Relaxed structures: Mg2PbMnO6

In Mg2PbMnO6, one Mg atom in 8 (site 1 of 2) was replaced by Li, In or Sb. All runs used one cell of 40 atoms, in which the atoms and the lattice relaxed.

Mg2PbMnO6 (R3), spin-polarized, relaxed in r2SCAN:
{"group": "R3", "cell": {"a": 5.18, "c": 13.876}, "sites": [["Mg", "3a", 0, 0, 0.2814], ["Mg", "3a", 0, 0, 0.7902], ["Mn", "3a", 0, 0, 0.4881], ["O", "9b", 0.0003, 0.6398, 0.2203], ["O", "9b", 0.0145, 0.2903, 0.3955], ["Pb", "3a", 0, 0, 0.9998]]}

Mg2PbMnO6 (R3), spin-polarized, relaxed in r2SCAN+rVV10:
{"group": "R3", "cell": {"a": 5.167, "c": 13.83}, "sites": [["Mg", "3a", 0, 0, 0.2813], ["Mg", "3a", 0, 0, 0.7902], ["Mn", "3a", 0, 0, 0.4881], ["O", "9b", 0.0001, 0.64, 0.2204], ["O", "9b", 0.0154, 0.2907, 0.3954], ["Pb", "3a", 0, 0, 0.0001]]}

Li substituting for Mg (site 1 of 2) in Mg2PbMnO6 (R3), 1 in 8, spin-polarized, relaxed in r2SCAN:
{"group": "R3", "cell": {"a": 10.368, "c": 13.768}, "sites": [["Li", "3a", 0, 0, 0.2209], ["Mg", "3a", 0, 0, 0.719], ["Mg", "9b", 0.1669, 0.8318, 0.5437], ["Mg", "9b", 0.1675, 0.8318, 0.051], ["Mn", "3a", 0, 0, 0.5116], ["Mn", "9b", 0.167, 0.3348, 0.844], ["O", "9b", 0.0003, 0.1806, 0.7792], ["O", "9b", 0.0011, 0.6812, 0.7801], ["O", "9b", 0.0072, 0.8619, 0.6044], ["O", "9b", 0.0079, 0.3621, 0.6043], ["O", "9b", 0.0145, 0.1669, 0.446], ["O", "9b", 0.0222, 0.8284, 0.9393], ["O", "9b", 0.1741, 0.6976, 0.9368], ["O", "9b", 0.1741, 0.4919, 0.778], ["Pb", "3a", 0, 0, 0.0073], ["Pb", "9b", 0.0026, 0.5018, 0.9977]]}

Li substituting for Mg (site 1 of 2) in Mg2PbMnO6 (R3), 1 in 8, spin-polarized, relaxed in PBEsol:
{"group": "R3", "cell": {"a": 10.372, "c": 13.76}, "sites": [["Li", "3a", 0, 0, 0.2204], ["Mg", "3a", 0, 0, 0.7198], ["Mg", "9b", 0.167, 0.8316, 0.5437], ["Mg", "9b", 0.1676, 0.8321, 0.0513], ["Mn", "3a", 0, 0, 0.5115], ["Mn", "9b", 0.1669, 0.3352, 0.8442], ["O", "9b", 0.0014, 0.1817, 0.7799], ["O", "9b", 0.0026, 0.682, 0.7805], ["O", "9b", 0.0082, 0.363, 0.6041], ["O", "9b", 0.0085, 0.8636, 0.6045], ["O", "9b", 0.0144, 0.1654, 0.4466], ["O", "9b", 0.0232, 0.828, 0.9387], ["O", "9b", 0.174, 0.4899, 0.778], ["O", "9b", 0.1754, 0.6988, 0.9365], ["Pb", "3a", 0, 0, 0.0065], ["Pb", "9b", 0.0023, 0.502, 0.9969]]}

Li substituting for Mg (site 1 of 2) in Mg2PbMnO6 (R3), 1 in 8, spin-polarized, relaxed in r2SCAN+rVV10:
{"group": "R3", "cell": {"a": 10.341, "c": 13.719}, "sites": [["Li", "3a", 0, 0, 0.2202], ["Mg", "3a", 0, 0, 0.7191], ["Mg", "9b", 0.1668, 0.8318, 0.5436], ["Mg", "9b", 0.1675, 0.8318, 0.0512], ["Mn", "3a", 0, 0, 0.5116], ["Mn", "9b", 0.167, 0.3348, 0.844], ["O", "9b", 0.0002, 0.1804, 0.7791], ["O", "9b", 0.001, 0.681, 0.78], ["O", "9b", 0.0075, 0.8621, 0.6046], ["O", "9b", 0.0085, 0.3625, 0.6045], ["O", "9b", 0.0144, 0.167, 0.446], ["O", "9b", 0.022, 0.8279, 0.9393], ["O", "9b", 0.1741, 0.4923, 0.7781], ["O", "9b", 0.1749, 0.6978, 0.9368], ["Pb", "3a", 0, 0, 0.0071], ["Pb", "9b", 0.0028, 0.5018, 0.9973]]}

In substituting for Mg (site 1 of 2) in Mg2PbMnO6 (R3), 1 in 8, spin-polarized, relaxed in r2SCAN:
{"group": "R3", "cell": {"a": 10.454, "c": 13.991}, "sites": [["In", "3a", 0, 0, 0.2121], ["Mg", "3a", 0, 0, 0.7172], ["Mg", "9b", 0.0005, 0.5016, 0.719], ["Mg", "9b", 0.0021, 0.5007, 0.2101], ["Mn", "3a", 0, 0, 0.5116], ["Mn", "9b", 0.0058, 0.5041, 0.5121], ["O", "9b", 0.0005, 0.1772, 0.7811], ["O", "9b", 0.0071, 0.8629, 0.6039], ["O", "9b", 0.0078, 0.3635, 0.6046], ["O", "9b", 0.0129, 0.1664, 0.4454], ["O", "9b", 0.0155, 0.6675, 0.4456], ["O", "9b", 0.0204, 0.824, 0.9368], ["O", "9b", 0.1653, 0.6938, 0.9389], ["O", "9b", 0.1715, 0.0162, 0.1122], ["Pb", "3a", 0, 0, 0.9947], ["Pb", "9b", 0.1664, 0.3383, 0.3358]]}

In substituting for Mg (site 1 of 2) in Mg2PbMnO6 (R3), 1 in 8, spin-polarized, relaxed in PBEsol:
{"group": "R3", "cell": {"a": 10.46, "c": 13.958}, "sites": [["In", "3a", 0, 0, 0.212], ["Mg", "3a", 0, 0, 0.7171], ["Mg", "9b", 0.0005, 0.5017, 0.7194], ["Mg", "9b", 0.0019, 0.5006, 0.2093], ["Mn", "3a", 0, 0, 0.5113], ["Mn", "9b", 0.0062, 0.5044, 0.512], ["O", "9b", 0.0011, 0.683, 0.7798], ["O", "9b", 0.0025, 0.1783, 0.7818], ["O", "9b", 0.0093, 0.8655, 0.6036], ["O", "9b", 0.0106, 0.3667, 0.6046], ["O", "9b", 0.0119, 0.1644, 0.4463], ["O", "9b", 0.0206, 0.8222, 0.937], ["O", "9b", 0.1672, 0.6965, 0.9389], ["O", "9b", 0.1733, 0.0175, 0.113], ["Pb", "3a", 0, 0, 0.9935], ["Pb", "9b", 0.166, 0.3384, 0.3337]]}

In substituting for Mg (site 1 of 2) in Mg2PbMnO6 (R3), 1 in 8, spin-polarized, relaxed in r2SCAN+rVV10:
{"group": "R3", "cell": {"a": 10.431, "c": 13.937}, "sites": [["In", "3a", 0, 0, 0.2124], ["Mg", "3a", 0, 0, 0.7173], ["Mg", "9b", 0.0006, 0.5017, 0.7192], ["Mg", "9b", 0.002, 0.5006, 0.21], ["Mn", "3a", 0, 0, 0.5114], ["Mn", "9b", 0.0059, 0.5042, 0.512], ["O", "9b", 0.0003, 0.1769, 0.781], ["O", "9b", 0.0076, 0.8631, 0.604], ["O", "9b", 0.0081, 0.3637, 0.6047], ["O", "9b", 0.0128, 0.1665, 0.4452], ["O", "9b", 0.0155, 0.6676, 0.4456], ["O", "9b", 0.0201, 0.8237, 0.937], ["O", "9b", 0.1653, 0.6939, 0.939], ["O", "9b", 0.1715, 0.0161, 0.1121], ["Pb", "3a", 0, 0, 0.9946], ["Pb", "9b", 0.1664, 0.3385, 0.3355]]}

Sb substituting for Mg (site 1 of 2) in Mg2PbMnO6 (R3), 1 in 8, spin-polarized, relaxed in r2SCAN:
{"group": "R3", "cell": {"a": 10.474, "c": 14.12}, "sites": [["Mg", "3a", 0, 0, 0.7166], ["Mg", "9b", 0.0059, 0.5019, 0.7209], ["Mg", "9b", 0.0078, 0.5025, 0.2123], ["Mn", "3a", 0, 0, 0.5135], ["Mn", "9b", 0.0024, 0.5076, 0.5157], ["O", "9b", 0.0023, 0.8614, 0.6061], ["O", "9b", 0.0057, 0.1749, 0.79], ["O", "9b", 0.0074, 0.3653, 0.6085], ["O", "9b", 0.0112, 0.1677, 0.4474], ["O", "9b", 0.0139, 0.672, 0.4462], ["O", "9b", 0.0232, 0.7948, 0.94], ["O", "9b", 0.1668, 0.0155, 0.1127], ["O", "9b", 0.1681, 0.1501, 0.2629], ["Pb", "3a", 0, 0, 0.951], ["Pb", "9b", 0, 0.4989, 0.005], ["Sb", "3a", 0, 0, 0.1878]]}

Sb substituting for Mg (site 1 of 2) in Mg2PbMnO6 (R3), 1 in 8, spin-polarized, relaxed in PBEsol (doubtful):
{"group": "R3", "cell": {"a": 10.463, "c": 14.137}, "sites": [["Mg", "3a", 0, 0, 0.7143], ["Mg", "9b", 0.0053, 0.5018, 0.7217], ["Mg", "9b", 0.0074, 0.5007, 0.2095], ["Mn", "3a", 0, 0, 0.5141], ["Mn", "9b", 0.0036, 0.5081, 0.5162], ["O", "9b", 0.007, 0.1628, 0.4502], ["O", "9b", 0.01, 0.1729, 0.7934], ["O", "9b", 0.0111, 0.6669, 0.4502], ["O", "9b", 0.0113, 0.8684, 0.6057], ["O", "9b", 0.0123, 0.3713, 0.6072], ["O", "9b", 0.0216, 0.8, 0.9411], ["O", "9b", 0.1695, 0.0186, 0.1118], ["O", "9b", 0.1715, 0.147, 0.2636], ["Pb", "3a", 0, 0, 0.9421], ["Pb", "9b", 0.166, 0.3341, 0.3342], ["Sb", "3a", 0, 0, 0.1872]]}

Sb substituting for Mg (site 1 of 2) in Mg2PbMnO6 (R3), 1 in 8, spin-polarized, relaxed in r2SCAN+rVV10:
{"group": "R3", "cell": {"a": 10.449, "c": 14.062}, "sites": [["Mg", "3a", 0, 0, 0.7165], ["Mg", "9b", 0.0054, 0.5018, 0.7209], ["Mg", "9b", 0.0076, 0.5022, 0.2122], ["Mn", "3a", 0, 0, 0.5133], ["Mn", "9b", 0.0025, 0.5077, 0.5157], ["O", "9b", 0.0029, 0.8617, 0.6062], ["O", "9b", 0.0055, 0.1746, 0.7898], ["O", "9b", 0.0078, 0.3654, 0.6085], ["O", "9b", 0.011, 0.1678, 0.4473], ["O", "9b", 0.0138, 0.6722, 0.4463], ["O", "9b", 0.0228, 0.7944, 0.9403], ["O", "9b", 0.1669, 0.0152, 0.1124], ["O", "9b", 0.1683, 0.1499, 0.2634], ["Pb", "3a", 0, 0, 0.9512], ["Pb", "9b", 0.1657, 0.3337, 0.3381], ["Sb", "3a", 0, 0, 0.1879]]}
